Relaxed structures: HfMn2Zn3

In HfMn2Zn3, every Zn atom was replaced by Cu, Ag or Hg. Each began in the structure of HfMn2Zn3, and the atoms and the lattice relaxed within its symmetry.

HfMn2Zn3 (P4/mmm), spin-polarized, relaxed in PBEsol:
{"group": "P4/mmm", "cell": {"a": 3.045, "c": 9.344}, "sites": [["Hf", "1a", 0, 0, 0], ["Mn", "2g", 0, 0, 0.35], ["Zn", "1d", 0.5, 0.5, 0.5], ["Zn", "2h", 0.5, 0.5, 0.1976]]}

HfMn2Zn3 (P4/mmm), spin-polarized, relaxed in r2SCAN:
{"group": "P4/mmm", "cell": {"a": 3.105, "c": 9.553}, "sites": [["Hf", "1a", 0, 0, 0], ["Mn", "2g", 0, 0, 0.3463], ["Zn", "1d", 0.5, 0.5, 0.5], ["Zn", "2h", 0.5, 0.5, 0.1919]]}

HfMn2Zn3 (P4/mmm), spin-polarized, relaxed in HSE06:
{"group": "P4/mmm", "cell": {"a": 3.159, "c": 9.859}, "sites": [["Hf", "1a", 0, 0, 0], ["Mn", "2g", 0, 0, 0.3428], ["Zn", "1d", 0.5, 0.5, 0.5], ["Zn", "2h", 0.5, 0.5, 0.1854]]}

HfMn2Zn3 (P4/mmm), spin-polarized, relaxed in HSE03:
{"group": "P4/mmm", "cell": {"a": 3.159, "c": 9.87}, "sites": [["Hf", "1a", 0, 0, 0], ["Mn", "2g", 0, 0, 0.343], ["Zn", "1d", 0.5, 0.5, 0.5], ["Zn", "2h", 0.5, 0.5, 0.1855]]}

HfMn2Ag3 (P4/mmm), spin-polarized, relaxed in r2SCAN:
{"group": "P4/mmm", "cell": {"a": 2.984, "c": 11.766}, "sites": [["Ag", "1d", 0.5, 0.5, 0.5], ["Ag", "2h", 0.5, 0.5, 0.1806], ["Hf", "1a", 0, 0, 0], ["Mn", "2g", 0, 0, 0.3404]]}

HfMn2Hg3 (P4/mmm), spin-polarized, relaxed in r2SCAN:
{"group": "P4/mmm", "cell": {"a": 3.308, "c": 10.437}, "sites": [["Hf", "1a", 0, 0, 0], ["Hg", "1d", 0.5, 0.5, 0.5], ["Hg", "2h", 0.5, 0.5, 0.1823], ["Mn", "2g", 0, 0, 0.3431]]}

HfMn2Hg3 (P4/mmm), spin-polarized, relaxed in HSE06:
{"group": "P4/mmm", "cell": {"a": 3.309, "c": 10.811}, "sites": [["Hf", "1a", 0, 0, 0], ["Hg", "1d", 0.5, 0.5, 0.5], ["Hg", "2h", 0.5, 0.5, 0.1778], ["Mn", "2g", 0, 0, 0.3404]]}

HfMn2Hg3 (P4/mmm), spin-polarized, relaxed in HSE03:
{"group": "P4/mmm", "cell": {"a": 3.298, "c": 10.923}, "sites": [["Hf", "1a", 0, 0, 0], ["Hg", "1d", 0.5, 0.5, 0.5], ["Hg", "2h", 0.5, 0.5, 0.1776], ["Mn", "2g", 0, 0, 0.3404]]}

HfMn2Cu3 (P4/mmm), held on the lattice of HfMn2Zn3, spin-polarized, relaxed in PBEsol:
{"group": "P4/mmm", "cell": {"a": 3.045, "c": 9.343}, "sites": [["Cu", "1d", 0.5, 0.5, 0.5], ["Cu", "2h", 0.5, 0.5, 0.1969], ["Hf", "1a", 0, 0, 0], ["Mn", "2g", 0, 0, 0.3509]]}
